Relaxed structures: Ga3AlN4

In Ga3AlN4, one Al atom in 4 was replaced by Mg or Ge. All runs used one cell of 32 atoms, in which the atoms and the lattice relaxed.

Mg substituting for Al in Ga3AlN4 (P3m1), 1 in 4, relaxed in PBEsol (Quantum ESPRESSO):
{"group": "P3m1", "cell": {"a": 6.361, "c": 10.317}, "sites": [["Al", "3d", 0.0028, 0.5014, 0.4973], ["Ga", "1a", 0, 0, 0.9991], ["Ga", "1c", "2/3", "1/3", 0.2533], ["Ga", "1c", "2/3", "1/3", 0.7449], ["Ga", "3d", 0.1667, 0.3335, 0.7475], ["Ga", "3d", 0.1677, 0.3355, 0.2533], ["Ga", "3d", 0.5004, 0.0009, 0.9994], ["Mg", "1a", 0, 0, 0.4988], ["N", "1a", 0, 0, 0.1895], ["N", "1a", 0, 0, 0.6969], ["N", "1c", "2/3", "1/3", 0.4435], ["N", "1c", "2/3", "1/3", 0.9356], ["N", "3d", 0.0004, 0.5002, 0.6834], ["N", "3d", 0.1674, 0.3348, 0.9385], ["N", "3d", 0.1756, 0.3512, 0.4387], ["N", "3d", 0.5008, 0.0016, 0.188]]}

Ge substituting for Al in Ga3AlN4 (P3m1), 1 in 4, relaxed in PBEsol (Quantum ESPRESSO):
{"group": "P3m1", "cell": {"a": 6.363, "c": 10.343}, "sites": [["Al", "3d", 0.5003, 0.0006, 0.5], ["Ga", "1a", 0, 0, 0.9992], ["Ga", "1c", "2/3", "1/3", 0.2522], ["Ga", "1c", "2/3", "1/3", 0.7476], ["Ga", "3d", 0.1675, 0.335, 0.2497], ["Ga", "3d", 0.1684, 0.3368, 0.7487], ["Ga", "3d", 0.5005, 0.001, 0.9993], ["Ge", "1a", 0, 0, 0.4985], ["N", "1a", 0, 0, 0.1897], ["N", "1a", 0, 0, 0.6854], ["N", "1c", "2/3", "1/3", 0.4438], ["N", "1c", "2/3", "1/3", 0.9363], ["N", "3d", 0.1669, 0.3337, 0.9372], ["N", "3d", 0.1696, 0.3392, 0.4421], ["N", "3d", 0.5001, 0.0002, 0.6832], ["N", "3d", 0.5007, 0.0014, 0.189]]}
